Crystal record: Sr2MnF6 (Cmce)

The starting structure is that of Ba2CuF6 (Cmce), with Cu replaced by Mn, and Ba replaced by Sr.

Method
VASP relaxed the atoms and the lattice in PBE+U, with PBE PAW potentials (F, Mn_pv, Sr_sv), a 520 eV cutoff, Gaussian smearing of 0.05 eV, U = 3.9 eV on Mn d and 4×4×4 k-points along the computed cell's own vectors. r2SCAN was run once at that geometry, with no U, from the same starting spins. The spins are collinear and spin–orbit coupling is left out, so no moment has an orbital part. An atom's moment is the part within a sphere round it, so the atoms' moments needn't add up to the cell's. In a test, such moments on V to Ni lay typically 0.2 to 0.4 μB from measured ordered moments. In a test, a search of spin orders like the one below ended with antiparallel spins for three in four known antiferromagnets, and with parallel ones for seven in eight ferromagnets.

Computing times, on virtual CPUs of a shared server
Method | k-points | Work | Runs | Total CPU time
PBE+U (VASP) | 4×4×4 | 1 cell of 18 atoms, relaxed | 5 | 3 h
r2SCAN (VASP) | 4×4×4 | 1 cell of 18 atoms, fixed geometry | 1 | 87 min
A total includes any relaxation, mostly from another method's geometry, and further runs for band edges, spin states, other properties or references, whose cells and meshes can differ.

A machine-learned potential finds that the relaxed structure, once disturbed, distorts and gains about 64 meV per atom or more. The PBE+U formation energy is against the pure elements, each relaxed by the same method but with no U on Mn. It includes the fitted corrections of Wang et al. (2021) that the Materials Project uses: −0.462 eV for each F and −1.668 eV for each Mn. In a test on known compounds, such values lay typically 0.05 eV per atom from measured enthalpies, and over 0.18 in one case of ten. It doesn't show whether the crystal is stable against other compounds.

Structure
The crystal is orthorhombic (Cmce). Its 18-atom cell in fractional coordinates:
a, b, c = 8.498, 8.498, 5.737 Å; α, β, γ = 90°, 90°, 39.47°
F 0.6283 0.6283 0.5
F 0.8717 0.8717 0
F 0.3717 0.3717 0.5
F 0.1283 0.1283 0
F 0.1653 0.8347 0.3348
F 0.3347 0.6653 0.8348
F 0.9991 0.5009 0.75
F 0.5009 0.9991 0.25
F 0.0009 0.4991 0.25
F 0.4991 0.0009 0.75
F 0.8347 0.1653 0.6652
F 0.6653 0.3347 0.1652
Mn 0.5 0.5 0.5
Mn 0 0 0
Sr 0.8391 0.8391 0.5
Sr 0.6609 0.6609 0
Sr 0.1609 0.1609 0.5
Sr 0.3391 0.3391 0

Spin moments in μB, in the same order of atoms:
PBE+U: 0.03 −0.03 0.03 −0.03 0.00 0.00 0.00 0.00 0.00 0.00 0.00 0.00 4.65 −4.65 0.00 0.00 0.00 0.00
r2SCAN: 0.04 −0.04 0.04 −0.04 0.00 0.00 0.00 0.00 0.00 0.00 0.00 0.00 4.58 −4.58 0.00 0.00 0.00 0.00

Results
Net spin moment of the 18-atom cell: PBE+U gives 0.00 μB, r2SCAN gives 0.00 μB
Formation energy: PBE+U gives −3.728 eV/atom
Volume: PBE+U gives 14.63 Å³ per atom

In PBE+U the state given has antiparallel spins that cancel, and a gap at the computed k-points. Its spins started with sizes of 5 μB on Mn. The crystal was first relaxed from a start with parallel spins, and one other pattern of signs was then tried at that geometry. That lay 14 meV per atom of Mn below the first state, so it was relaxed in its turn and is the one given. The first had parallel spins, with a net moment of 10.00 μB for this cell. An order that wasn't tried may lie lower. The relaxation kept the symmetry of the atoms and their starting spins. Any distortions of under 0.02 Å were then averaged out.